Relaxed structures: Nb2WCrN2

Films of Nb2WCrN2 with (110) faces were cut to different thicknesses. Each has the bulk's composition, and bare surfaces. The in-plane lattice was held at the bulk's, and all atoms relaxed.

The (110) surface of Nb2WCrN2 (P4mm), 4.3 Å film, relaxed in PBE (doubtful):
12
Lattice="7.6061 0 0 0 4.3341 0 0 0 15.1669" pbc="T T F"
N 1.093 0 6.39
N 6.556 2.167 6.383
Cr 3.07 0 6.613
Nb 6.492 0 6.618
Nb 1.199 2.167 6.603
W 4.409 2.167 6.599
Nb 6.492 2.167 8.549
Nb 1.199 0 8.564
W 4.409 0 8.568
Cr 3.07 2.167 8.554
N 6.556 0 8.784
N 1.093 2.167 8.777

The (110) surface of Nb2WCrN2 (P4mm), 6.5 Å film, relaxed in PBE (doubtful):
18
Lattice="7.6061 0 0 0 4.3341 0 0 0 17.3339" pbc="T T F"
N 1.13 0 6.347
N 6.502 2.167 6.322
Cr 3.048 0 6.615
Nb 6.548 0 6.61
Nb 1.142 2.167 6.605
W 4.418 2.167 6.577
Nb 1.314 0 8.667
W 4.451 0 8.667
N 6.668 0 8.667
N 1.013 2.167 8.667
Cr 3.084 2.167 8.667
Nb 6.349 2.167 8.667
Cr 3.048 0 10.719
Nb 6.548 0 10.724
Nb 1.142 2.167 10.729
W 4.418 2.167 10.757
N 1.13 0 10.986
N 6.502 2.167 11.012

The (110) surface of Nb2WCrN2 (P4mm), 8.7 Å film, relaxed in PBE (doubtful):
24
Lattice="7.6061 0 0 0 4.3341 0 0 0 19.5008" pbc="T T F"
N 1.127 0 6.321
N 6.51 2.167 6.289
Cr 3.036 0 6.635
Nb 6.583 0 6.592
Nb 1.11 2.167 6.594
W 4.423 2.167 6.598
Nb 1.3 0 8.63
Nb 6.357 2.167 8.611
W 4.447 0 8.659
N 6.617 0 8.67
N 1.044 2.167 8.662
Cr 3.084 2.167 8.659
N 1.044 0 10.838
Cr 3.084 0 10.842
W 4.447 2.167 10.842
N 6.617 2.167 10.831
Nb 6.357 0 10.89
Nb 1.3 2.167 10.871
Nb 1.11 0 12.907
W 4.423 0 12.903
Cr 3.036 2.167 12.866
Nb 6.583 2.167 12.909
N 6.51 0 13.212
N 1.127 2.167 13.179
